Relaxed structures: W2Mo2S5Se3

One point defect at a time was put into W2Mo2S5Se3: S-on-Mo antisite (next to 5 S and 1 Se); Se-on-Mo antisite (next to 5 S and 1 Se); Mo-on-W antisite (next to 4 S and 2 Se). The perfect cell has 24 atoms. Its lattice was held, and the atoms relaxed.

W2Mo2S5Se3 (Pm), relaxed in PBE+D3(BJ) (GPAW):
{"group": "Pm", "cell": {"a": 5.531, "b": 3.199, "c": 12.425, "beta": 90.48}, "sites": [["Mo", "1b", 0.1751, 0.5, 0.7457], ["Mo", "1b", 0.8277, 0.5, 0.2517], ["S", "1a", 0.3363, 0, 0.62], ["S", "1a", 0.3399, 0, 0.8711], ["S", "1a", 0.6637, 0, 0.3754], ["S", "1b", 0.1598, 0.5, 0.1282], ["S", "1b", 0.8351, 0.5, 0.6222], ["Se", "1a", 0.6593, 0, 0.1129], ["Se", "1b", 0.1638, 0.5, 0.3908], ["Se", "1b", 0.8425, 0.5, 0.884], ["W", "1a", 0.3291, 0, 0.2519], ["W", "1a", 0.6678, 0, 0.7459]]}

A neutral S-on-Mo antisite (next to 5 S and 1 Se) in W2Mo2S5Se3 (Pm), 24-atom cell, relaxed in PBE+D3(BJ) (GPAW):
24
Lattice="-5.5309 -3.1986 0.0224 5.5309 -3.1986 -0.0224 -0.0538 -3.1986 12.425" pbc="T T T"
Se -1.932 -3.2 1.415
Se 3.599 -3.197 1.393
S 0.838 -4.798 1.599
S 0.836 -1.599 1.602
Mo -1.009 -4.798 3.142
W 1.769 -3.198 3.133
Mo -1.011 -1.599 3.141
W -3.762 -3.199 3.155
S -1.919 -6.396 4.683
S -1.919 -3.2 4.683
Se -4.685 -4.798 4.883
Se 0.843 -4.798 4.859
S 1.822 -6.465 7.655
S 4.564 -4.798 7.718
S 1.822 -3.131 7.655
S -0.923 -4.798 7.811
Mo 0.903 -7.997 9.246
S 1.64 -4.798 9.174
W 3.644 -6.45 9.258
W -1.887 -6.345 9.28
S -3.738 -6.356 10.817
S 1.792 -6.439 10.795
Se -0.947 -7.997 10.975
Se -0.986 -4.798 11.027

A neutral Se-on-Mo antisite (next to 5 S and 1 Se) in W2Mo2S5Se3 (Pm), 24-atom cell, relaxed in PBE+D3(BJ) (GPAW):
24
Lattice="-5.5309 -3.1986 0.0224 5.5309 -3.1986 -0.0224 -0.0538 -3.1986 12.425" pbc="T T T"
Se -1.918 -3.198 1.409
Se 3.613 -3.199 1.387
S 0.851 -4.798 1.592
S 0.849 -1.599 1.595
Mo -0.995 -4.798 3.134
W -3.75 -3.199 3.148
W 1.781 -3.199 3.126
Mo -0.998 -1.599 3.135
S -1.907 -6.396 4.676
S -1.907 -3.2 4.676
Se -4.673 -4.798 4.876
Se 0.856 -4.798 4.854
S 1.824 -6.508 7.631
S 1.824 -3.088 7.631
S 4.554 -4.798 7.729
S -0.968 -4.798 7.771
Se 1.476 -4.798 9.216
Mo 0.891 -7.997 9.26
W 3.634 -6.453 9.257
W -1.897 -6.342 9.279
S 1.828 -6.499 10.862
S -3.703 -6.296 10.885
Se -0.959 -7.997 10.975
Se -0.952 -4.798 10.995

A neutral Mo-on-W antisite (next to 4 S and 2 Se) in W2Mo2S5Se3 (Pm), 24-atom cell, relaxed in PBE+D3(BJ) (GPAW):
24
Lattice="-5.5309 -3.1986 0.0224 5.5309 -3.1986 -0.0224 -0.0538 -3.1986 12.425" pbc="T T T"
Se -1.89 -3.199 1.41
Se 3.64 -3.199 1.388
S 0.877 -4.798 1.59
S 0.877 -1.599 1.59
Mo -0.967 -4.798 3.132
W -3.724 -3.199 3.145
W 1.806 -3.199 3.123
Mo -0.967 -1.599 3.132
S -1.88 -6.397 4.672
S -1.88 -3.199 4.672
Se -4.647 -4.798 4.875
Se 0.884 -4.798 4.853
S 1.827 -6.397 7.7
S -0.945 -4.798 7.737
S 4.586 -4.798 7.715
S 1.827 -3.199 7.699
Mo 0.926 -7.992 9.26
W -1.871 -6.397 9.273
Mo 3.654 -6.397 9.256
Mo 0.926 -4.802 9.26
S -3.697 -6.397 10.834
S 1.832 -6.397 10.814
Se -0.92 -7.999 10.985
Se -0.92 -4.796 10.985
